InGaAl3Sb5 (Imm2)

This crystal was derived from InGaAl3As5 (Imm2; itself made from AlAs by substitution) by replacing As by Sb.

How was it computed?
The geometry is from PBEsol (VASP, 450 eV cutoff) under symmetry constraints. Single-point runs followed with LAK (VASP). Values from the machine-learned potential PET-MAD-S 1.6 follow a separate relaxation.

Computing times, on virtual CPUs of a shared server
Method | k-points | One run
PBEsol (VASP) | 6×6×6 | 3.7 min on 2 CPUs
LAK (VASP) | 6×6×6 | 13 min on 6 CPUs
PET-MAD-S 1.6 | n/a | under 1 s on 1 CPU
One run is the wall time to compute the 10-atom cell from scratch, at fixed geometry with those k-points, plus any analysis of its bands, orbitals and charges, which differs between methods.

What does the calculation predict?
Property | Method and value
Band gap (eV) | PBEsol gives 0.57, LAK gives 1.18
Formation energy (eV/atom) | PBEsol gives −0.096, PET-MAD-S 1.6 gives −0.244
Volume per atom (Å³) | PBEsol gives 30.19, PET-MAD-S 1.6 gives 30.45
Bulk modulus (GPa) | PET-MAD-S 1.6 gives 49
Harmonic-mean electron mass (m_e) | PBEsol gives 0.054
Harmonic-mean hole mass (m_e) | PBEsol gives 0.11

In PBEsol the gap is direct; the valence edge is mainly Sb p.

What is known of its stability?
At 0 K, PET-MAD-S 1.6 finds no imaginary vibration in a supercell of 40 atoms.

Where are the atoms?
data_InGaAl3Sb5
_symmetry_space_group_name_H-M 'Imm2'
_symmetry_Int_Tables_number 44
_cell_length_a 4.405
_cell_length_b 4.408
_cell_length_c 31.095
_cell_angle_alpha 90
_cell_angle_beta 90
_cell_angle_gamma 90
loop_
_atom_site_label
_atom_site_fract_x
_atom_site_fract_y
_atom_site_fract_z
Al1 0 0 0.0007
Al2 0 0 0.5987
Al3 0 0 0.1969
Ga1 0 0 0.4034
Sb1 0 0.5 0.0497
Sb2 0.5 0 0.1477
Sb3 0 0.5 0.2453
Sb4 0.5 0 0.3554
Sb5 0 0.5 0.4517
In1 0 0 0.8005